Relaxed structures: Y3ScCu4

Biaxial strain was applied to Y3ScCu4 in the (111) plane. Positive strain is tensile. The atoms and the rest of the lattice relaxed, so that the only stress is the imposed one.

Y3ScCu4 (Im-3m), relaxed in r2SCAN (our DFT code):
{"group": "Im-3m", "cell": {"a": 6.82}, "sites": [["Cu", "8c", 0.25, 0.25, 0.25], ["Sc", "2a", 0, 0, 0], ["Y", "6b", 0, 0, 0.5]]}

Y3ScCu4 (Im-3m), -1% biaxial strain in the (111) plane, relaxed in r2SCAN (our DFT code):
{"group": "R-3m", "cell": {"a": 9.548, "c": 5.955}, "sites": [["Cu", "3b", 0, 0, 0.5], ["Cu", "9d", 0, 0.5, 0.5], ["Sc", "3a", 0, 0, 0], ["Y", "9e", 0, 0.5, 0]]}

Y3ScCu4 (Im-3m), -1% biaxial strain in the (111) plane, relaxed in PBEsol (GPAW):
{"group": "R-3m", "cell": {"a": 9.452, "c": 5.893}, "sites": [["Cu", "3b", 0, 0, 0.5], ["Cu", "9d", 0, 0.5, 0.5], ["Sc", "3a", 0, 0, 0], ["Y", "9e", 0, 0.5, 0]]}

Y3ScCu4 (Im-3m), -1% biaxial strain in the (111) plane, relaxed in PBE (our DFT code):
{"group": "R-3m", "cell": {"a": 9.603, "c": 5.986}, "sites": [["Cu", "3b", 0, 0, 0.5], ["Cu", "9d", 0, 0.5, 0.5], ["Sc", "3a", 0, 0, 0], ["Y", "9e", 0, 0.5, 0]]}

Y3ScCu4 (Im-3m), -0.5% biaxial strain in the (111) plane, relaxed in r2SCAN (our DFT code):
{"group": "R-3m", "cell": {"a": 9.596, "c": 5.93}, "sites": [["Cu", "3b", 0, 0, 0.5], ["Cu", "9d", 0, 0.5, 0.5], ["Sc", "3a", 0, 0, 0], ["Y", "9e", 0, 0.5, 0]]}

Y3ScCu4 (Im-3m), -0.5% biaxial strain in the (111) plane, relaxed in PBEsol (GPAW):
{"group": "R-3m", "cell": {"a": 9.499, "c": 5.869}, "sites": [["Cu", "3b", 0, 0, 0.5], ["Cu", "9d", 0, 0.5, 0.5], ["Sc", "3a", 0, 0, 0], ["Y", "9e", 0, 0.5, 0]]}

Y3ScCu4 (Im-3m), -0.5% biaxial strain in the (111) plane, relaxed in PBE (our DFT code):
{"group": "R-3m", "cell": {"a": 9.651, "c": 5.963}, "sites": [["Cu", "3b", 0, 0, 0.5], ["Cu", "9d", 0, 0.5, 0.5], ["Sc", "3a", 0, 0, 0], ["Y", "9e", 0, 0.5, 0]]}

Y3ScCu4 (Im-3m), +0.5% biaxial strain in the (111) plane, relaxed in r2SCAN (our DFT code):
{"group": "R-3m", "cell": {"a": 9.693, "c": 5.883}, "sites": [["Cu", "3b", 0, 0, 0.5], ["Cu", "9d", 0, 0.5, 0.5], ["Sc", "3a", 0, 0, 0], ["Y", "9e", 0, 0.5, 0]]}

Y3ScCu4 (Im-3m), +0.5% biaxial strain in the (111) plane, relaxed in PBEsol (GPAW):
{"group": "R-3m", "cell": {"a": 9.595, "c": 5.824}, "sites": [["Cu", "3b", 0, 0, 0.5], ["Cu", "9d", 0, 0.5, 0.5], ["Sc", "3a", 0, 0, 0], ["Y", "9e", 0, 0.5, 0]]}

Y3ScCu4 (Im-3m), +0.5% biaxial strain in the (111) plane, relaxed in PBE (our DFT code):
{"group": "R-3m", "cell": {"a": 9.748, "c": 5.918}, "sites": [["Cu", "3b", 0, 0, 0.5], ["Cu", "9d", 0, 0.5, 0.5], ["Sc", "3a", 0, 0, 0], ["Y", "9e", 0, 0.5, 0]]}

Y3ScCu4 (Im-3m), +1% biaxial strain in the (111) plane, relaxed in r2SCAN (our DFT code):
{"group": "R-3m", "cell": {"a": 9.741, "c": 5.86}, "sites": [["Cu", "3b", 0, 0, 0.5], ["Cu", "9d", 0, 0.5, 0.5], ["Sc", "3a", 0, 0, 0], ["Y", "9e", 0, 0.5, 0]]}

Y3ScCu4 (Im-3m), +1% biaxial strain in the (111) plane, relaxed in PBEsol (GPAW):
{"group": "R-3m", "cell": {"a": 9.643, "c": 5.803}, "sites": [["Cu", "3b", 0, 0, 0.5], ["Cu", "9d", 0, 0.5, 0.5], ["Sc", "3a", 0, 0, 0], ["Y", "9e", 0, 0.5, 0]]}

Y3ScCu4 (Im-3m), +1% biaxial strain in the (111) plane, relaxed in PBE (our DFT code):
{"group": "R-3m", "cell": {"a": 9.797, "c": 5.897}, "sites": [["Cu", "3b", 0, 0, 0.5], ["Cu", "9d", 0, 0.5, 0.5], ["Sc", "3a", 0, 0, 0], ["Y", "9e", 0, 0.5, 0]]}

Y3ScCu4 (Im-3m), +1% biaxial strain in the (111) plane, other dimensions held, relaxed in r2SCAN (our DFT code):
{"group": "R-3m", "cell": {"a": 9.741, "c": 5.906}, "sites": [["Cu", "3b", 0, 0, 0.5], ["Cu", "9d", 0, 0.5, 0.5], ["Sc", "3a", 0, 0, 0], ["Y", "9e", 0, 0.5, 0]]}

Y3ScCu4 (Im-3m), +1% biaxial strain in the (111) plane, other dimensions held, relaxed in PBEsol (GPAW):
{"group": "R-3m", "cell": {"a": 9.643, "c": 5.846}, "sites": [["Cu", "3b", 0, 0, 0.5], ["Cu", "9d", 0, 0.5, 0.5], ["Sc", "3a", 0, 0, 0], ["Y", "9e", 0, 0.5, 0]]}

Y3ScCu4 (Im-3m), +1% biaxial strain in the (111) plane, other dimensions held, relaxed in PBE (our DFT code):
{"group": "R-3m", "cell": {"a": 9.797, "c": 5.94}, "sites": [["Cu", "3b", 0, 0, 0.5], ["Cu", "9d", 0, 0.5, 0.5], ["Sc", "3a", 0, 0, 0], ["Y", "9e", 0, 0.5, 0]]}
